Relaxed structures: BaZnAsF

In BaZnAsF, every Ba atom was replaced by Ca or Sr. Each began in the structure of BaZnAsF, and the atoms and the lattice relaxed within its symmetry.

BaZnAsF (P4/nmm), relaxed in PBEsol (VASP):
{"group": "P4/nmm", "origin": 2, "cell": {"a": 4.196, "c": 9.399}, "sites": [["As", "2c", 0.25, 0.25, 0.3417], ["Ba", "2c", 0.25, 0.25, 0.8356], ["F", "2a", 0.25, 0.75, 0], ["Zn", "2b", 0.25, 0.75, 0.5]]}

BaZnAsF (P4/nmm), relaxed in LDA (GPAW):
{"group": "P4/nmm", "origin": 2, "cell": {"a": 4.15, "c": 9.316}, "sites": [["As", "2c", 0.25, 0.25, 0.3429], ["Ba", "2c", 0.25, 0.25, 0.8348], ["F", "2a", 0.25, 0.75, 0], ["Zn", "2b", 0.25, 0.75, 0.5]]}

SrZnAsF (P4/nmm), relaxed in LDA (GPAW):
{"group": "P4/nmm", "origin": 2, "cell": {"a": 4.017, "c": 8.873}, "sites": [["As", "2c", 0.25, 0.25, 0.3284], ["F", "2a", 0.25, 0.75, 0], ["Sr", "2c", 0.25, 0.25, 0.8455], ["Zn", "2b", 0.25, 0.75, 0.5]]}

SrZnAsF (P4/nmm), held on the lattice of BaZnAsF, relaxed in PBEsol (VASP):
{"group": "P4/nmm", "origin": 2, "cell": {"a": 4.196, "c": 9.399}, "sites": [["As", "2c", 0.25, 0.25, 0.3361], ["F", "2a", 0.25, 0.75, 0], ["Sr", "2c", 0.25, 0.25, 0.85], ["Zn", "2b", 0.25, 0.75, 0.5]]}

SrZnAsF (P4/nmm), held on the lattice of BaZnAsF, relaxed in LDA (GPAW):
{"group": "P4/nmm", "origin": 2, "cell": {"a": 4.15, "c": 9.317}, "sites": [["As", "2c", 0.25, 0.25, 0.3365], ["F", "2a", 0.25, 0.75, 0], ["Sr", "2c", 0.25, 0.25, 0.8511], ["Zn", "2b", 0.25, 0.75, 0.5]]}
